MoMn2Si (Fm-3m)

MoMn2Si was modelled from VMn2Si (Fm-3m) by replacing V by Mo.

How was it computed?
Structure relaxed by PBEsol in the program VASP. Also run on that structure: r2SCAN (GPAW). Relaxed separately: the machine-learned potential PET-OMat-S.

Computing times, on virtual CPUs of a shared server
Method | k-points | One run
PBEsol (VASP) | 11×11×11 | not given
r2SCAN (GPAW) | 11×11×11 | 3.6 min on 2 CPUs
PET-OMat-S | n/a | under 1 s on 1 CPU
One run is the wall time to compute the 4-atom cell from scratch, at fixed geometry with those k-points, plus any analysis of its bands, orbitals and charges, which differs between methods.

The density of states is a broadened average over interpolated bands, and can be 20% or more from the value at the Fermi level itself. The properties listed below are for a state with no moment on Mn. The formation energy's elemental references include antiferromagnetic fcc Mn. The Fermi velocity is from interpolated bands, which at times puts it 10 to 20% too low.

Where are the atoms?
The crystal is cubic (Fm-3m). Its primitive cell in extended XYZ format, in Å:
4
Lattice="0 2.8617 2.8617 2.8617 0 2.8617 2.8617 2.8617 0" pbc="T T T"
Si 2.862 2.862 2.862
Mo 0 0 0
Mn 1.431 1.431 1.431
Mn 4.292 4.292 4.292

What is known of its stability?
At 0 K, PBEsol finds no imaginary vibration at the zone centre.

What does the calculation predict?
Property | Method and value
Formation energy (eV/atom) | PBEsol gives −0.364, PET-OMat-S gives −0.311
Volume per atom (Å³) | PBEsol gives 11.72, PET-OMat-S gives 12.07
Bulk modulus (GPa) | PBEsol gives 285, PET-OMat-S gives 264
Density of states at E_F (states/eV per atom) | PBEsol gives 0.48, r2SCAN gives 0.37
Shear modulus (GPa) | PBEsol gives 128, PET-OMat-S gives 104
Debye temperature from elasticity (K) | PBEsol gives 575, PET-OMat-S gives 524
Highest phonon at Γ (cm⁻¹) | PBEsol gives 338, PET-OMat-S gives 320
Mean Fermi velocity (10⁵ m/s) | PBEsol gives 2.3, r2SCAN gives 2.4

It has no band gap in PBEsol, and the states at the Fermi level are mainly Mn d.